Zn3SiGe2C3S3 (P31c)

This crystal was modelled from ZnGeCS (P3m1; itself made from AlN by substitution) by replacing 33.3% of the Ge by Si in an ordered pattern, then rearranging the Si and Ge atoms into a pattern of space group P31c.

The geometry is from r2SCAN (VASP, 520 eV cutoff) under symmetry constraints. Single-point runs followed with the hybrid HSE06@PBE (GPAW). Values from PBEsol (GPAW) follow a separate relaxation.

Computing times, on virtual CPUs of a shared Intel Xeon server
Method | k-points | One run
r2SCAN (VASP) | 4×4×2 | not given
r2SCAN (GPAW) | 4×4×2 | 40 min on 6 CPUs
PBEsol (GPAW) | 4×4×2 | 5.4 min on 6 CPUs
rSCAN (VASP) | 4×4×2 | not given
HSE06@PBE (GPAW) | 2×2×1 | 2 min on 4 CPUs
One run is the wall time to compute the 24-atom cell from scratch, at fixed geometry with those k-points, plus any analysis of its bands, orbitals and charges, which differs between methods.

The formation energy's elemental references include diamond-cubic C and the S8 molecule.

data_Zn3SiGe2C3S3
_symmetry_space_group_name_H-M 'P31c'
_symmetry_Int_Tables_number 159
_cell_length_a 5.842
_cell_length_b 5.842
_cell_length_c 11.957
_cell_angle_alpha 90
_cell_angle_beta 90
_cell_angle_gamma 120
loop_
_atom_site_label
_atom_site_fract_x
_atom_site_fract_y
_atom_site_fract_z
C1 0.3465 0.0124 0.3061
S1 0.6667 0.3333 0.078
S2 0.3333 0.6667 0.0725
S3 0 0 0.0703
Zn1 0.0004 0.3362 0.4755
Si1 0.6667 0.3333 0.2649
Ge1 0.3333 0.6667 0.2647
Ge2 0 0 0.2648

At 0 K, the machine-learned potential PET-OMat-S finds no imaginary vibration at the zone centre. In r2SCAN another ordering, of space group P31m, lies 2 meV/atom lower.

Property | Method and value
Band gap (eV) | r2SCAN gives 1.83, HSE06@PBE gives 2.51, PBEsol gives 1.38
Formation energy (eV/atom) | r2SCAN gives −0.135, PBEsol gives −0.057
Volume per atom (Å³) | r2SCAN gives 14.72, PBEsol gives 14.59
Harmonic-mean electron mass (m_e) | PBEsol gives 0.343

In r2SCAN the gap is nearly direct in this ordered cell; the valence edge is mainly S p.